Relaxed structures: Mo4S2Se5Te

In Mo4S2Se5Te, one Mo atom in 16 (next to 2 S, 3 Se and 1 Te) was replaced by V or Nb. All runs used one cell of 48 atoms, in which the atoms and the lattice relaxed.

Mo4S2Se5Te (Pm), relaxed in r2SCAN+D3(BJ):
{"group": "Pm", "cell": {"a": 5.701, "b": 3.295, "c": 13.079, "beta": 90.44}, "sites": [["Mo", "1a", 0.323, 0, 0.7397], ["Mo", "1a", 0.6657, 0, 0.2574], ["Mo", "1b", 0.1733, 0.5, 0.2574], ["Mo", "1b", 0.838, 0.5, 0.7388], ["S", "1a", 0.338, 0, 0.3723], ["S", "1b", 0.1635, 0.5, 0.6238], ["Se", "1a", 0.3326, 0, 0.1286], ["Se", "1a", 0.6597, 0, 0.6145], ["Se", "1b", 0.1663, 0.5, 0.8687], ["Se", "1b", 0.8351, 0.5, 0.1318], ["Se", "1b", 0.8389, 0.5, 0.3842], ["Te", "1a", 0.6659, 0, 0.8829]]}

Mo4S2Se5Te (Pm), relaxed in rVV10:
{"group": "Pm", "cell": {"a": 5.794, "b": 3.35, "c": 13.183, "beta": 90.57}, "sites": [["Mo", "1a", 0.3217, 0, 0.7394], ["Mo", "1a", 0.6664, 0, 0.2576], ["Mo", "1b", 0.1746, 0.5, 0.2578], ["Mo", "1b", 0.8372, 0.5, 0.7385], ["S", "1a", 0.3395, 0, 0.3731], ["S", "1b", 0.162, 0.5, 0.6229], ["Se", "1a", 0.3327, 0, 0.1273], ["Se", "1a", 0.6579, 0, 0.6129], ["Se", "1b", 0.166, 0.5, 0.8699], ["Se", "1b", 0.8356, 0.5, 0.1308], ["Se", "1b", 0.8406, 0.5, 0.3858], ["Te", "1a", 0.6657, 0, 0.8839]]}

V substituting for Mo (next to 2 S, 3 Se and 1 Te) in Mo4S2Se5Te (Pm), 1 in 16, relaxed in r2SCAN+D3(BJ):
48
Lattice="5.7123 6.603 -0.0239 5.7123 -6.603 -0.0239 -5.6557 0 -12.9302" pbc="T T T"
Te 1.958 -3.306 -11.434
Te -3.72 0 -11.375
Te 1.954 0 -11.432
Te 1.958 3.306 -11.434
Se 4.811 -1.65 -11.267
Se 4.811 1.65 -11.267
Se -0.913 -1.623 -11.21
Se -0.913 1.623 -11.21
Mo 3.91 -3.293 -9.568
Mo 3.909 0 -9.572
Mo 3.91 3.293 -9.568
Mo 0.955 -4.943 -9.547
Mo 0.979 -1.658 -9.547
V -1.786 0 -9.538
Mo 0.979 1.658 -9.547
Mo 0.955 4.943 -9.547
S -0.911 -1.618 -8.089
S 4.813 -1.649 -8.072
S -0.911 1.618 -8.089
S 4.813 1.649 -8.072
Se 7.733 0 -8.011
Se 1.98 -3.306 -7.937
Se 1.979 0 -7.941
Se 1.98 3.306 -7.937
Se 0.937 -1.652 -5.013
Se 6.653 -1.649 -5.038
Se 6.653 1.649 -5.038
Se 0.937 1.652 -5.013
S 3.8 -3.302 -4.869
S 3.8 0 -4.871
S 3.8 3.302 -4.869
S -1.913 0 -4.844
Mo 4.735 -4.952 -3.377
Mo 1.922 -3.302 -3.365
Mo 4.735 -1.651 -3.38
Mo 1.922 0 -3.367
Mo 7.635 0 -3.387
Mo 4.735 1.651 -3.38
Mo 1.922 3.302 -3.365
Mo 4.735 4.952 -3.377
Se 3.82 -3.3 -1.689
Se 6.66 -1.651 -1.743
Se 0.95 -1.65 -1.719
Se 3.819 0 -1.691
Se 9.532 0 -1.712
Se 0.95 1.65 -1.719
Se 6.66 1.651 -1.743
Se 3.82 3.3 -1.689

V substituting for Mo (next to 2 S, 3 Se and 1 Te) in Mo4S2Se5Te (Pm), 1 in 16, relaxed in rVV10:
48
Lattice="5.805 6.7117 -0.0321 5.805 -6.7117 -0.0321 -5.7293 0 -13.0506" pbc="T T T"
Te 2.006 -3.36 -11.566
Te 2.003 0 -11.563
Te 2.006 3.36 -11.566
Te -3.765 0 -11.499
Se 4.906 -1.677 -11.402
Se 4.906 1.677 -11.402
Se -0.911 -1.65 -11.338
Se -0.911 1.65 -11.338
Mo 3.995 -3.347 -9.668
Mo 3.994 0 -9.672
Mo 3.995 3.347 -9.668
Mo 0.988 -5.025 -9.643
Mo 1.013 -1.685 -9.643
V -1.794 0 -9.631
Mo 1.013 1.685 -9.643
Mo 0.988 5.025 -9.643
S 4.912 -1.676 -8.154
S -0.905 -1.645 -8.165
S -0.905 1.645 -8.165
S 4.912 1.676 -8.154
Se 7.88 0 -8.088
Se 2.034 -3.361 -8.005
Se 2.033 0 -8.009
Se 2.034 3.361 -8.005
Se 0.948 -1.68 -5.079
Se 6.757 -1.676 -5.111
Se 0.948 1.68 -5.079
Se 6.757 1.676 -5.111
S 3.859 -3.357 -4.927
S -1.947 0 -4.893
S 3.858 0 -4.928
S 3.859 3.357 -4.927
Mo 4.808 -5.034 -3.417
Mo 1.954 -3.356 -3.4
Mo 4.809 -1.678 -3.42
Mo 1.954 0 -3.402
Mo 7.76 0 -3.431
Mo 4.809 1.678 -3.42
Mo 1.954 3.356 -3.4
Mo 4.808 5.034 -3.417
Se 6.769 -1.678 -1.755
Se 6.769 1.678 -1.755
Se 3.884 -3.355 -1.693
Se 0.966 -1.677 -1.723
Se 3.883 0 -1.695
Se 9.689 0 -1.724
Se 0.966 1.677 -1.723
Se 3.884 3.355 -1.693

Nb substituting for Mo (next to 2 S, 3 Se and 1 Te) in Mo4S2Se5Te (Pm), 1 in 16, relaxed in r2SCAN+D3(BJ):
48
Lattice="5.7284 6.6211 -0.0215 5.7284 -6.6211 -0.0215 -5.677 0 -12.9378" pbc="T T T"
Te 1.972 -3.323 -11.431
Te -3.8 0 -11.437
Te 1.952 0 -11.432
Te 1.972 3.323 -11.431
Se -0.886 -1.683 -11.257
Se 4.815 -1.651 -11.267
Se -0.886 1.683 -11.257
Se 4.815 1.651 -11.267
Mo 0.949 -4.968 -9.554
Mo 3.929 -3.296 -9.57
Mo 0.986 -1.674 -9.553
Mo 3.912 0 -9.575
Mo 0.986 1.674 -9.553
Mo 3.929 3.296 -9.57
Mo 0.949 4.968 -9.554
Nb -1.808 0 -9.533
S 4.817 -1.647 -8.079
S 4.817 1.647 -8.079
Se 1.99 -3.325 -7.952
S -0.877 -1.692 -8.042
Se 1.977 0 -7.953
Se 7.669 0 -7.95
S -0.877 1.692 -8.042
Se 1.99 3.325 -7.952
Se 0.941 -1.656 -5.011
Se 6.668 -1.655 -5.032
Se 0.941 1.656 -5.011
Se 6.668 1.655 -5.032
S 3.809 -3.31 -4.867
S 3.809 0 -4.866
S 3.809 3.31 -4.867
S -1.921 0 -4.844
Mo 4.745 -4.966 -3.379
Mo 1.926 -3.311 -3.366
Mo 4.745 -1.655 -3.377
Mo 1.926 0 -3.366
Mo 7.654 0 -3.386
Mo 4.745 1.655 -3.377
Mo 1.926 3.311 -3.366
Mo 4.745 4.966 -3.379
Se 3.827 -3.311 -1.692
Se 0.948 -1.656 -1.725
Se 6.677 -1.656 -1.744
Se 3.827 0 -1.691
Se 9.556 0 -1.713
Se 0.948 1.656 -1.725
Se 6.677 1.656 -1.744
Se 3.827 3.311 -1.692

Nb substituting for Mo (next to 2 S, 3 Se and 1 Te) in Mo4S2Se5Te (Pm), 1 in 16, relaxed in rVV10:
48
Lattice="5.8202 6.7288 -0.0296 5.8202 -6.7288 -0.0296 -5.7501 0 -13.0598" pbc="T T T"
Te 2.019 -3.377 -11.564
Te -3.843 0 -11.561
Te 2 0 -11.565
Te 2.019 3.377 -11.564
Se -0.885 -1.709 -11.385
Se 4.908 -1.678 -11.404
Se -0.885 1.709 -11.385
Se 4.908 1.678 -11.404
Mo 0.982 -5.049 -9.651
Mo 4.012 -3.35 -9.673
Mo 1.018 -1.701 -9.65
Mo 3.996 0 -9.677
Mo 1.018 1.701 -9.65
Mo 4.012 3.35 -9.673
Mo 0.982 5.049 -9.651
Nb -1.817 0 -9.627
S 4.915 -1.674 -8.162
S 4.915 1.674 -8.162
S -0.871 -1.718 -8.119
S -0.871 1.718 -8.119
Se 2.043 -3.379 -8.021
Se 2.03 0 -8.022
Se 7.815 0 -8.028
Se 2.043 3.379 -8.021
Se 0.952 -1.683 -5.077
Se 6.772 -1.681 -5.105
Se 0.952 1.683 -5.077
Se 6.772 1.681 -5.105
S 3.868 -3.364 -4.924
S -1.955 0 -4.894
S 3.867 0 -4.924
S 3.868 3.364 -4.924
Mo 4.819 -5.046 -3.419
Mo 1.958 -3.365 -3.401
Mo 4.819 -1.682 -3.418
Mo 1.958 0 -3.402
Mo 7.777 0 -3.429
Mo 4.819 1.682 -3.418
Mo 1.958 3.365 -3.401
Mo 4.819 5.046 -3.419
Se 6.784 -1.683 -1.756
Se 6.784 1.683 -1.756
Se 3.891 -3.365 -1.696
Se 0.964 -1.683 -1.729
Se 3.89 0 -1.695
Se 9.712 0 -1.725
Se 0.964 1.683 -1.729
Se 3.891 3.365 -1.696
